Relaxed structures: KCd2Zn2As3

In KCd2Zn2As3, one As atom in 12 (4-fold site) was replaced by P or Se. All runs used one cell of 32 atoms, in which the atoms and the lattice relaxed.

KCd2Zn2As3 (R-3m), relaxed in r2SCAN:
{"group": "R-3m", "cell": {"a": 4.233, "c": 37.768}, "sites": [["As", "3b", 0, 0, 0.5], ["As", "6c", 0, 0, 0.2706], ["Cd", "6c", 0, 0, 0.1999], ["K", "3a", 0, 0, 0], ["Zn", "6c", 0, 0, 0.4047]]}

KCd2Zn2As3 (R-3m), relaxed in r2SCAN+D3(BJ)-ATM:
{"group": "R-3m", "cell": {"a": 4.216, "c": 37.366}, "sites": [["As", "3b", 0, 0, 0.5], ["As", "6c", 0, 0, 0.2711], ["Cd", "6c", 0, 0, 0.2001], ["K", "3a", 0, 0, 0], ["Zn", "6c", 0, 0, 0.405]]}

KCd2Zn2As3 (R-3m), relaxed in CAM-B3LYP:
{"group": "R-3m", "cell": {"a": 4.244, "c": 38.275}, "sites": [["As", "3b", 0, 0, 0.5], ["As", "6c", 0, 0, 0.2698], ["Cd", "6c", 0, 0, 0.1995], ["K", "3a", 0, 0, 0], ["Zn", "6c", 0, 0, 0.403]]}

P substituting for As (4-fold site) in KCd2Zn2As3 (R-3m), 1 in 12, relaxed in r2SCAN:
{"group": "R3m", "cell": {"a": 8.438, "c": 37.751}, "sites": [["As", "3a", 0, 0, 0.0012], ["As", "3a", 0, 0, 0.7701], ["As", "9b", 0, 0.5, 0.7709], ["As", "9b", 0.0007, 0.5003, 0.2294], ["As", "9b", 0.0012, 0.5006, 0.9995], ["Cd", "3a", 0, 0, 0.2991], ["Cd", "3a", 0, 0, 0.6994], ["Cd", "9b", 0.1682, 0.3364, 0.6334], ["Cd", "9b", 0.1682, 0.3365, 0.0336], ["K", "3a", 0, 0, 0.5004], ["K", "9b", 0.1676, 0.3352, 0.8336], ["P", "3a", 0, 0, 0.2303], ["Zn", "3a", 0, 0, 0.0948], ["Zn", "3a", 0, 0, 0.9038], ["Zn", "9b", 0.0003, 0.5001, 0.0956], ["Zn", "9b", 0.008, 0.504, 0.9045]]}

P substituting for As (4-fold site) in KCd2Zn2As3 (R-3m), 1 in 12, relaxed in PBEsol:
{"group": "R3m", "cell": {"a": 8.394, "c": 37.175}, "sites": [["As", "3a", 0, 0, 0.2298], ["As", "3a", 0, 0, 0.998], ["As", "9b", 0.1668, 0.3336, 0.5619], ["As", "9b", 0.1671, 0.3342, 0.1041], ["As", "9b", 0.1675, 0.335, 0.334], ["Cd", "3a", 0, 0, 0.3008], ["Cd", "3a", 0, 0, 0.7013], ["Cd", "9b", 0.0048, 0.5024, 0.6999], ["Cd", "9b", 0.005, 0.5025, 0.2995], ["K", "3a", 0, 0, 0.4996], ["K", "9b", 0.0021, 0.5011, 0.4998], ["P", "3a", 0, 0, 0.7702], ["Zn", "3a", 0, 0, 0.095], ["Zn", "3a", 0, 0, 0.9074], ["Zn", "9b", 0.167, 0.3339, 0.2394], ["Zn", "9b", 0.1708, 0.3415, 0.4274]]}

P substituting for As (4-fold site) in KCd2Zn2As3 (R-3m), 1 in 12, relaxed in r2SCAN+D3(BJ)-ATM:
{"group": "R3m", "cell": {"a": 8.405, "c": 37.362}, "sites": [["As", "3a", 0, 0, 0.2292], ["As", "3a", 0, 0, 0.999], ["As", "9b", 0.1667, 0.3334, 0.562], ["As", "9b", 0.167, 0.3341, 0.1044], ["As", "9b", 0.1671, 0.3343, 0.3338], ["Cd", "3a", 0, 0, 0.3003], ["Cd", "3a", 0, 0, 0.7009], ["Cd", "9b", 0.0024, 0.5012, 0.7001], ["Cd", "9b", 0.0024, 0.5012, 0.2997], ["K", "3a", 0, 0, 0.4997], ["K", "9b", 0.0022, 0.5011, 0.4998], ["P", "3a", 0, 0, 0.77], ["Zn", "3a", 0, 0, 0.096], ["Zn", "3a", 0, 0, 0.9055], ["Zn", "9b", 0.1668, 0.3335, 0.2381], ["Zn", "9b", 0.1706, 0.3411, 0.4287]]}

P substituting for As (4-fold site) in KCd2Zn2As3 (R-3m), 1 in 12, relaxed in CAM-B3LYP:
{"group": "R3m", "cell": {"a": 8.465, "c": 38.206}, "sites": [["As", "3a", 0, 0, 0.2305], ["As", "3a", 0, 0, 0.9998], ["As", "9b", 0, 0.5, 0.23], ["As", "9b", 0.1669, 0.3339, 0.1032], ["As", "9b", 0.1673, 0.3347, 0.3336], ["Cd", "3a", 0, 0, 0.3009], ["Cd", "3a", 0, 0, 0.7004], ["Cd", "9b", 0.0006, 0.5003, 0.3003], ["Cd", "9b", 0.0006, 0.5003, 0.6997], ["K", "3a", 0, 0, 0.4996], ["K", "9b", 0.0013, 0.5006, 0.4998], ["P", "3a", 0, 0, 0.7689], ["Zn", "3a", 0, 0, 0.0974], ["Zn", "3a", 0, 0, 0.9031], ["Zn", "9b", 0.1667, 0.3334, 0.2362], ["Zn", "9b", 0.1704, 0.3407, 0.4304]]}

P substituting for As (4-fold site) in KCd2Zn2As3 (R-3m), 1 in 12, relaxed in HSE06:
{"group": "R3m", "cell": {"a": 8.493, "c": 37.832}, "sites": [["As", "3a", 0, 0, 0.0009], ["As", "3a", 0, 0, 0.7698], ["As", "9b", 0.0001, 0.5, 0.7704], ["As", "9b", 0.0007, 0.5003, 0.2298], ["As", "9b", 0.0013, 0.5006, 0.9995], ["Cd", "3a", 0, 0, 0.2994], ["Cd", "3a", 0, 0, 0.6991], ["Cd", "9b", 0.1678, 0.3357, 0.6336], ["Cd", "9b", 0.1679, 0.3358, 0.0332], ["K", "3a", 0, 0, 0.5004], ["K", "9b", 0.1677, 0.3354, 0.8336], ["P", "3a", 0, 0, 0.2308], ["Zn", "3a", 0, 0, 0.0939], ["Zn", "3a", 0, 0, 0.9047], ["Zn", "9b", 0.0002, 0.5001, 0.0947], ["Zn", "9b", 0.0076, 0.5038, 0.9054]]}

Se substituting for As (4-fold site) in KCd2Zn2As3 (R-3m), 1 in 12, relaxed in r2SCAN:
32
Lattice="-4.2868 -7.425 0 -4.311 7.439 0.0035 0.0134 -4.9577 -12.2836" pbc="T T T"
K -6.442 -8.623 -12.26
K -8.571 -4.955 -12.255
K -4.33 -4.964 -12.26
As -4.29 -7.426 -9.942
As -6.446 -3.704 -9.927
As -4.305 0.005 -9.927
As -2.148 -3.713 -9.847
Zn -4.278 -9.898 -9.7
Zn -2.143 -6.201 -9.7
Zn -4.306 -2.467 -9.696
Zn -6.44 -6.185 -9.411
Cd -4.118 -7.525 -7.307
Cd -6.454 -3.487 -7.294
Cd -4.497 -0.096 -7.294
Cd -2.162 -3.705 -7.189
As -6.449 -6.18 -6.475
As -4.282 -2.481 -5.87
As -6.463 1.276 -5.882
As -4.339 4.955 -5.882
Cd -4.517 -5.085 -4.952
Cd -2.144 -0.975 -4.952
Cd -4.093 2.36 -4.956
Cd -6.454 -1.227 -4.899
Zn -4.205 -2.525 -2.964
Zn -6.472 1.376 -2.94
Zn -4.43 4.912 -2.94
Zn -2.171 1.25 -2.557
As -4.322 -4.946 -2.296
As -2.167 -1.214 -2.296
As -4.308 2.484 -2.3
Se -6.47 -1.217 -2.216
K -2.156 -3.708 -0.044

Se substituting for As (4-fold site) in KCd2Zn2As3 (R-3m), 1 in 12, relaxed in PBEsol:
32
Lattice="-4.2649 -7.387 0 -4.2977 7.406 0.005 0.0185 -4.9354 -12.0614" pbc="T T T"
K -4.309 -4.932 -12.042
K -2.151 -1.194 -12.042
K -4.268 2.461 -12.035
As -4.27 -7.387 -9.769
As -6.416 -3.686 -9.743
As -2.134 -3.695 -9.662
As -4.283 0.009 -9.743
Zn -4.248 -9.846 -9.496
Zn -2.129 -6.176 -9.496
Zn -4.287 -2.453 -9.482
Zn -6.409 -6.152 -9.191
Cd -4.065 -7.505 -7.159
Cd -6.418 -3.416 -7.135
Cd -4.518 -0.125 -7.135
Cd -2.128 -3.699 -7.043
As -6.425 -6.143 -6.443
As -4.219 -2.492 -5.741
As -6.446 1.284 -5.746
As -4.337 4.936 -5.746
Cd -4.542 -5.089 -4.865
Cd -2.131 -0.914 -4.865
Cd -4.041 2.33 -4.886
Cd -6.397 -1.234 -4.814
Zn -4.19 -2.508 -2.951
Zn -6.454 1.364 -2.949
Zn -4.411 4.902 -2.949
Zn -2.171 1.25 -2.542
As -4.305 2.482 -2.263
As -4.301 -4.917 -2.24
Se -6.447 -1.206 -2.165
As -2.16 -1.208 -2.24
K -2.143 -3.69 -0.054

Se substituting for As (4-fold site) in KCd2Zn2As3 (R-3m), 1 in 12, relaxed in r2SCAN+D3(BJ)-ATM:
32
Lattice="-4.2726 -7.4004 0 -4.2844 7.4072 0.0015 0.0064 -4.9372 -12.1503" pbc="T T T"
K -6.422 -8.593 -12.128
K -8.535 -4.942 -12.126
K -4.317 -4.946 -12.128
As -4.282 -7.398 -9.847
As -6.424 -3.694 -9.84
As -2.146 -3.697 -9.752
As -4.288 0.006 -9.84
Zn -4.27 -9.86 -9.597
Zn -2.144 -6.177 -9.597
Zn -4.295 -2.457 -9.593
Zn -6.421 -6.163 -9.287
Cd -4.086 -7.511 -7.226
Cd -6.428 -3.458 -7.218
Cd -4.494 -0.109 -7.218
Cd -2.149 -3.696 -7.11
As -6.425 -6.161 -6.447
As -4.258 -2.478 -5.802
As -6.432 1.273 -5.806
As -4.321 4.93 -5.806
Cd -4.522 -5.071 -4.899
Cd -2.145 -0.953 -4.899
Cd -4.055 2.338 -4.902
Cd -6.426 -1.226 -4.837
Zn -4.187 -2.519 -2.934
Zn -6.436 1.364 -2.924
Zn -4.402 4.887 -2.924
Zn -2.156 1.242 -2.521
As -4.302 -4.932 -2.257
As -2.155 -1.213 -2.257
As -4.284 2.471 -2.261
Se -6.435 -1.221 -2.172
K -2.15 -3.695 -0.049

Se substituting for As (4-fold site) in KCd2Zn2As3 (R-3m), 1 in 12, relaxed in HSE06:
32
Lattice="-4.3049 -7.4562 0 -4.3036 7.4555 0.0001 -0.0001 -4.9708 -12.419" pbc="T T T"
K -6.469 -8.659 -12.407
K -8.591 -4.984 -12.405
K -4.348 -4.985 -12.407
As -4.317 -7.452 -10.028
As -6.469 -3.724 -10.023
As -2.165 -3.724 -9.961
As -4.317 0.004 -10.023
Zn -4.311 -9.933 -9.761
Zn -2.166 -6.217 -9.761
Zn -4.324 -2.477 -9.765
Zn -6.47 -6.209 -9.539
Cd -4.188 -7.526 -7.365
Cd -6.467 -3.571 -7.362
Cd -4.448 -0.075 -7.362
Cd -2.169 -3.722 -7.292
As -6.473 -6.208 -6.443
As -4.293 -2.495 -5.978
As -6.47 1.275 -5.988
As -4.341 4.961 -5.988
Cd -4.491 -5.069 -5.002
Cd -6.472 -1.237 -5.006
Cd -2.163 -1.036 -5.002
Cd -4.146 2.391 -5.001
Zn -4.213 -2.541 -2.998
Zn -6.471 1.366 -2.988
Zn -4.421 4.916 -2.988
Zn -2.166 1.248 -2.651
As -4.329 -4.971 -2.323
Se -6.472 -1.237 -2.292
As -2.166 -1.226 -2.323
As -4.309 2.485 -2.32
K -2.167 -3.723 -0.034
